Relaxed structures: Cu4Al3

One point defect at a time was put into Cu4Al3: Cu-on-Al antisite; H interstitial. The perfect cell has 28 atoms. Its lattice was held, and the atoms relaxed.

Cu4Al3 (R-3), relaxed in r2SCAN:
{"group": "R-3", "cell": {"a": 10.975, "c": 5.081}, "sites": [["Al", "18f", 0.0475, 0.8135, 0.678], ["Cu", "3a", 0, 0, 0], ["Cu", "3b", 0, 0, 0.5], ["Cu", "18f", 0.0494, 0.8059, 0.1752]]}

Cu4Al3 (R-3), relaxed in r2SCAN+D3(BJ)-ATM:
{"group": "R-3", "cell": {"a": 10.931, "c": 5.061}, "sites": [["Al", "18f", 0.0475, 0.8134, 0.6779], ["Cu", "3a", 0, 0, 0], ["Cu", "3b", 0, 0, 0.5], ["Cu", "18f", 0.0494, 0.8059, 0.175]]}

A neutral Cu-on-Al antisite in Cu4Al3 (R-3), 28-atom cell, relaxed in r2SCAN:
28
Lattice="5.4873 -3.1681 3.3872 -5.4873 -3.1681 3.3872 0 -6.3362 -3.3872" pbc="T T T"
Cu 0.016 -6.34 -0.88
Al 1.563 -8.073 0.012
Al 0.802 -4.132 0.02
Al -2.309 -6.822 0.079
Cu -0.744 -8.629 0.802
Cu -1.589 -4.51 0.83
Cu 3.074 -9.965 0.894
Cu -4.697 -7.24 0.867
Cu 2.409 -5.871 0.854
Cu 1.586 -1.799 0.863
Al -0.776 -2.224 1.636
Al 0.759 -10.462 1.736
Cu -3.103 -9.019 1.695
Al 3.947 -7.747 1.656
Cu 0.016 -6.332 1.678
Al -3.962 -4.952 1.727
Al 3.167 -3.605 1.751
Cu -1.587 -10.839 2.524
Cu 4.679 -5.496 2.496
Cu -3.128 -2.71 2.542
Cu 1.592 -8.194 2.557
Cu -2.364 -6.748 2.593
Cu 0.785 -4.029 2.564
Al -0.793 -8.574 3.316
Al 2.301 -5.897 3.361
Al -1.569 -4.511 3.374
Cu 5.444 -3.188 3.358
Cu -0.03 -6.339 4.208

A neutral Cu-on-Al antisite in Cu4Al3 (R-3), 28-atom cell, relaxed in PBEsol:
28
Lattice="5.4806 -3.1642 3.3829 -5.4806 -3.1642 3.3829 0 -6.3285 -3.3829" pbc="T T T"
Cu 0.02 -6.335 -0.885
Al 1.562 -8.052 0.023
Al 0.799 -4.135 0.03
Al -2.297 -6.82 0.1
Cu -0.735 -8.63 0.785
Cu 2.422 -5.857 0.846
Cu -1.597 -4.501 0.82
Cu 3.055 -9.96 0.91
Cu -4.694 -7.223 0.874
Cu 1.597 -1.793 0.873
Al 3.943 -7.749 1.643
Al -0.771 -2.217 1.615
Al 0.751 -10.461 1.745
Cu -3.097 -8.995 1.685
Cu 0.02 -6.325 1.672
Al -3.966 -4.938 1.735
Al 3.168 -3.6 1.768
Cu -1.594 -10.817 2.511
Cu 4.667 -5.506 2.476
Cu -3.115 -2.702 2.534
Cu 1.6 -8.198 2.563
Cu -2.369 -6.733 2.61
Cu 0.784 -4.011 2.57
Al -0.79 -8.557 3.292
Al 2.287 -5.893 3.347
Cu 5.433 -3.187 3.35
Al -1.565 -4.504 3.36
Cu -0.038 -6.332 4.197

A neutral Cu-on-Al antisite in Cu4Al3 (R-3), 28-atom cell, relaxed in r2SCAN+D3(BJ)-ATM:
28
Lattice="5.4654 -3.1554 3.3738 -5.4654 -3.1554 3.3738 0 -6.3109 -3.3738" pbc="T T T"
Cu 0.015 -6.314 -0.875
Al 1.557 -8.042 0.012
Al 0.798 -4.115 0.02
Al -2.301 -6.795 0.078
Cu -0.742 -8.594 0.799
Cu 2.398 -5.848 0.849
Cu -1.583 -4.492 0.827
Cu 3.062 -9.925 0.889
Cu -4.679 -7.21 0.863
Cu 1.58 -1.793 0.859
Al 3.93 -7.715 1.65
Al -0.773 -2.216 1.63
Al 0.756 -10.419 1.729
Cu -3.093 -8.984 1.687
Cu 0.016 -6.307 1.673
Al -3.946 -4.933 1.72
Al 3.154 -3.591 1.744
Cu -1.58 -10.796 2.514
Cu 1.586 -8.161 2.547
Cu 4.661 -5.473 2.487
Cu -3.115 -2.699 2.531
Cu -2.355 -6.722 2.582
Cu 0.782 -4.012 2.554
Al -0.789 -8.54 3.303
Al 2.292 -5.874 3.347
Cu 5.425 -3.175 3.347
Al -1.563 -4.493 3.361
Cu -0.029 -6.313 4.193

A neutral H interstitial in Cu4Al3 (R-3), 28-atom cell, relaxed in r2SCAN:
29
Lattice="5.4873 -3.1681 3.3872 -5.4873 -3.1681 3.3872 0 -6.3362 -3.3872" pbc="T T T"
Cu -0.062 -6.312 -0.844
H 3.894 -8.953 0.007
Al 1.455 -8.091 0.062
Al -2.347 -6.785 0.068
Al 0.734 -4.115 0.061
Cu 2.374 -5.891 0.748
Cu -0.865 -8.659 0.789
Cu -1.637 -4.486 0.779
Cu 2.992 -10.041 0.946
Cu -4.74 -7.152 0.899
Cu 1.609 -1.872 0.91
Al -3.263 -9.029 1.592
Al 3.896 -7.699 1.64
Al -0.776 -2.232 1.624
Cu -0.027 -6.333 1.693
Al -3.954 -4.936 1.748
Al 3.141 -3.658 1.709
Al 0.701 -10.444 1.76
Cu -1.683 -10.734 2.406
Cu 4.684 -5.48 2.475
Cu -3.097 -2.689 2.455
Cu 1.592 -8.191 2.569
Cu -2.446 -6.823 2.567
Cu 0.788 -4.005 2.594
Al -0.782 -8.543 3.307
Al 2.28 -5.893 3.289
Al -1.566 -4.577 3.286
Cu -5.435 -3.189 3.39
Cu -0.019 -6.338 4.23

A neutral H interstitial in Cu4Al3 (R-3), 28-atom cell, relaxed in PBEsol:
29
Lattice="5.4806 -3.1642 3.3829 -5.4806 -3.1642 3.3829 0 -6.3285 -3.3829" pbc="T T T"
Cu -0.062 -6.299 -0.845
H 3.88 -8.947 -0.001
Al 1.452 -8.07 0.083
Al -2.332 -6.781 0.086
Al 0.724 -4.115 0.083
Cu 2.386 -5.875 0.724
Cu -0.866 -8.672 0.771
Cu -1.651 -4.467 0.763
Cu -4.735 -7.127 0.917
Cu 1.621 -1.882 0.927
Cu 2.975 -10.029 0.96
Al -3.27 -9.017 1.566
Al 3.891 -7.692 1.623
Al -0.766 -2.217 1.604
Cu -0.028 -6.325 1.69
Al 3.146 -3.657 1.721
Al 0.694 -10.443 1.78
Al -3.95 -4.922 1.767
Cu -1.697 -10.713 2.39
Cu -3.073 -2.683 2.431
Cu 4.678 -5.484 2.458
Cu 1.604 -8.193 2.585
Cu -2.462 -6.826 2.579
Cu 0.788 -3.979 2.611
Al -0.774 -8.526 3.284
Al 2.267 -5.881 3.263
Al -1.56 -4.587 3.265
Cu -5.42 -3.186 3.385
Cu -0.016 -6.333 4.226

A neutral H interstitial in Cu4Al3 (R-3), 28-atom cell, relaxed in r2SCAN+D3(BJ)-ATM:
29
Lattice="5.4654 -3.1554 3.3738 -5.4654 -3.1554 3.3738 0 -6.3109 -3.3738" pbc="T T T"
Cu -0.062 -6.289 -0.842
H 3.875 -8.918 0.004
Al 1.452 -8.06 0.06
Al -2.337 -6.759 0.068
Al 0.731 -4.099 0.059
Cu 2.364 -5.866 0.748
Cu -0.859 -8.623 0.787
Cu -1.63 -4.469 0.776
Cu 2.981 -10.002 0.943
Cu -4.722 -7.125 0.893
Cu 1.602 -1.863 0.905
Al -3.248 -8.992 1.587
Al 3.881 -7.669 1.633
Al -0.773 -2.224 1.618
Cu -0.027 -6.308 1.685
Al -3.939 -4.916 1.74
Al 3.128 -3.642 1.704
Al 0.699 -10.403 1.752
Cu -1.674 -10.69 2.398
Cu -3.086 -2.679 2.448
Cu 4.664 -5.457 2.467
Cu 1.585 -8.159 2.557
Cu -2.435 -6.794 2.559
Cu 0.784 -3.991 2.582
Al -0.78 -8.508 3.295
Al 2.271 -5.871 3.278
Al -1.56 -4.557 3.273
Cu -5.415 -3.176 3.376
Cu -0.02 -6.312 4.213
